Relaxed structures: AgCu3O8

In AgCu3O8, every Ag atom was replaced by Li or Au. Each began in the structure of AgCu3O8, and the atoms and the lattice relaxed within its symmetry.

AgCu3O8 (Amm2), unstable to distortion according to a learned potential, relaxed in PBE (VASP):
{"group": "Amm2", "cell": {"a": 9.627, "b": 2.871, "c": 10.288}, "sites": [["Ag", "2a", 0, 0, 0.2193], ["Cu", "2b", 0.5, 0, 0.1036], ["Cu", "4c", 0.2666, 0, 0.8392], ["O", "2a", 0, 0, 0.5869], ["O", "2a", 0, 0, 0.8541], ["O", "2b", 0.5, 0, 0.4798], ["O", "2b", 0.5, 0, 0.7185], ["O", "4c", 0.2163, 0, 0.2294], ["O", "4c", 0.3047, 0, 0.4503]]}

LiCu3O8 (Amm2), unstable to distortion according to a learned potential, relaxed in PBEsol (SIESTA):
{"group": "Amm2", "cell": {"a": 7.49, "b": 3.024, "c": 11.22}, "sites": [["Cu", "2b", 0.5, 0, 0.1999], ["Cu", "4c", 0.2223, 0, 0.8266], ["Li", "2a", 0, 0, 0.1489], ["O", "2a", 0, 0, 0.5058], ["O", "2a", 0, 0, 0.755], ["O", "2b", 0.5, 0, 0.5978], ["O", "2b", 0.5, 0, 0.8189], ["O", "4c", 0.1618, 0, 0.4416], ["O", "4c", 0.2571, 0, 0.2187]]}
